Relaxed structures: Mg7ZnS8

One point defect at a time was put into Mg7ZnS8: S vacancy (site 2 of 3); Mg vacancy (site 2 of 4). The perfect cell has 32 atoms. Its lattice was held, and the atoms relaxed.

A neutral S vacancy (site 2 of 3) in Mg7ZnS8 (Cmmm), 32-atom cell, relaxed in r2SCAN:
{"group": "Imm2", "cell": {"a": 7.334, "b": 14.683, "c": 10.368}, "sites": [["Mg", "2a", 0, 0, 0.0035], ["Mg", "2b", 0, 0.5, 0.9909], ["Mg", "4d", 0, 0.2482, 0.0036], ["Mg", "4d", 0, 0.2523, 0.5036], ["Mg", "8e", 0.2414, 0.1303, 0.7553], ["Mg", "8e", 0.2462, 0.3791, 0.7499], ["S", "2a", 0, 0, 0.2587], ["S", "2a", 0, 0, 0.7507], ["S", "2b", 0, 0.5, 0.7559], ["S", "4d", 0, 0.2493, 0.2547], ["S", "4d", 0, 0.2542, 0.7531], ["S", "8e", 0.2495, 0.1245, 0.9998], ["S", "8e", 0.2497, 0.3777, 0.0101], ["Zn", "2a", 0, 0, 0.5059], ["Zn", "2b", 0, 0.5, 0.3896]]}

A neutral S vacancy (site 2 of 3) in Mg7ZnS8 (Cmmm), 32-atom cell, relaxed in PBEsol:
{"group": "Imm2", "cell": {"a": 7.304, "b": 14.612, "c": 10.32}, "sites": [["Mg", "2a", 0, 0, 0.9963], ["Mg", "2b", 0, 0.5, 0.008], ["Mg", "4d", 0, 0.2477, 0.997], ["Mg", "4d", 0, 0.252, 0.4962], ["Mg", "8e", 0.2431, 0.1292, 0.2451], ["Mg", "8e", 0.246, 0.3789, 0.2494], ["S", "2a", 0, 0, 0.2506], ["S", "2a", 0, 0, 0.7402], ["S", "2b", 0, 0.5, 0.2448], ["S", "4d", 0, 0.2493, 0.7459], ["S", "4d", 0, 0.2536, 0.2468], ["S", "8e", 0.2487, 0.3765, 0.5001], ["S", "8e", 0.2495, 0.1223, 0.4906], ["Zn", "2a", 0, 0, 0.4949], ["Zn", "2b", 0, 0.5, 0.6073]]}

A neutral Mg vacancy (site 2 of 4) in Mg7ZnS8 (Cmmm), 32-atom cell, spin-polarized, relaxed in r2SCAN:
{"group": "Immm", "cell": {"a": 7.334, "b": 10.368, "c": 14.683}, "sites": [["Mg", "2a", 0, 0, 0], ["Mg", "2c", 0, 0, 0.5], ["Mg", "2d", 0, 0.5, 0], ["Mg", "4i", 0, 0, 0.2532], ["Mg", "16o", 0.2458, 0.2535, 0.3766], ["S", "4g", 0, 0.2492, 0], ["S", "4h", 0, 0.2419, 0.5], ["S", "8l", 0, 0.2562, 0.2499], ["S", "8m", 0.2428, 0, 0.1301], ["S", "8m", 0.245, 0.5, 0.1268], ["Zn", "4j", 0, 0.5, 0.2554]]}

A neutral Mg vacancy (site 2 of 4) in Mg7ZnS8 (Cmmm), 32-atom cell, spin-polarized, relaxed in PBEsol:
{"group": "Immm", "cell": {"a": 7.304, "b": 10.32, "c": 14.612}, "sites": [["Mg", "2a", 0, 0, 0], ["Mg", "2b", 0, 0.5, 0.5], ["Mg", "2c", 0, 0, 0.5], ["Mg", "4i", 0, 0, 0.2481], ["Mg", "16o", 0.2458, 0.2534, 0.1237], ["S", "4g", 0, 0.2421, 0], ["S", "4h", 0, 0.2492, 0.5], ["S", "8l", 0, 0.2565, 0.2506], ["S", "8m", 0.244, 0.5, 0.3725], ["S", "8m", 0.2452, 0, 0.3702], ["Zn", "4j", 0, 0.5, 0.2442]]}
